Relaxed structures: Ba2ZrTiO6

A uniaxial stress strained Ba2ZrTiO6 along [001]. Positive strain is tensile. The atoms and the rest of the lattice relaxed, so that the only stress is the imposed one.

Ba2ZrTiO6 (Fm-3m), +1% uniaxial strain along [001], relaxed in LDA (VASP):
{"group": "I4/mmm", "cell": {"a": 5.703, "c": 8.163}, "sites": [["Ba", "4d", 0, 0.5, 0.25], ["O", "4e", 0, 0, 0.2429], ["O", "8h", 0.2424, 0.2424, 0], ["Ti", "2a", 0, 0, 0], ["Zr", "2b", 0, 0, 0.5]]}

Ba2ZrTiO6 (Fm-3m), +2% uniaxial strain along [001], relaxed in LDA (VASP):
{"group": "I4/mmm", "cell": {"a": 5.691, "c": 8.244}, "sites": [["Ba", "4d", 0, 0.5, 0.25], ["O", "4e", 0, 0, 0.2434], ["O", "8h", 0.2422, 0.2422, 0], ["Ti", "2a", 0, 0, 0], ["Zr", "2b", 0, 0, 0.5]]}

Ba2ZrTiO6 (Fm-3m), +3% uniaxial strain along [001], relaxed in LDA (VASP):
{"group": "I4/mmm", "cell": {"a": 5.679, "c": 8.325}, "sites": [["Ba", "4d", 0, 0.5, 0.25], ["O", "4e", 0, 0, 0.244], ["O", "8h", 0.242, 0.242, 0], ["Ti", "2a", 0, 0, 0], ["Zr", "2b", 0, 0, 0.5]]}

Ba2ZrTiO6 (Fm-3m), +3% uniaxial strain along [001], other dimensions held, relaxed in LDA (VASP):
{"group": "I4/mmm", "cell": {"a": 5.715, "c": 8.325}, "sites": [["Ba", "4d", 0, 0.5, 0.25], ["O", "4e", 0, 0, 0.2439], ["O", "8h", 0.2421, 0.2421, 0], ["Ti", "2a", 0, 0, 0], ["Zr", "2b", 0, 0, 0.5]]}
